Relaxed structures: SnS2

In SnS2, a fraction x of the S atoms was replaced by Se. Every composition used one cell of 9 atoms with 6 of these sites, and the atoms and the lattice relaxed.

Sn3Se5S (R3), relaxed in PBE+D3(BJ) (VASP):
{"group": "R3", "cell": {"a": 6.602, "c": 17.944}, "sites": [["S", "3a", 0, 0, 0.5851], ["Se", "3a", 0, 0, 0.243], ["Se", "3a", 0, 0, 0.9098], ["Se", "9b", 0.0022, 0.6677, 0.0883], ["Sn", "9b", 0.0001, 0.3292, 0.6657]]}
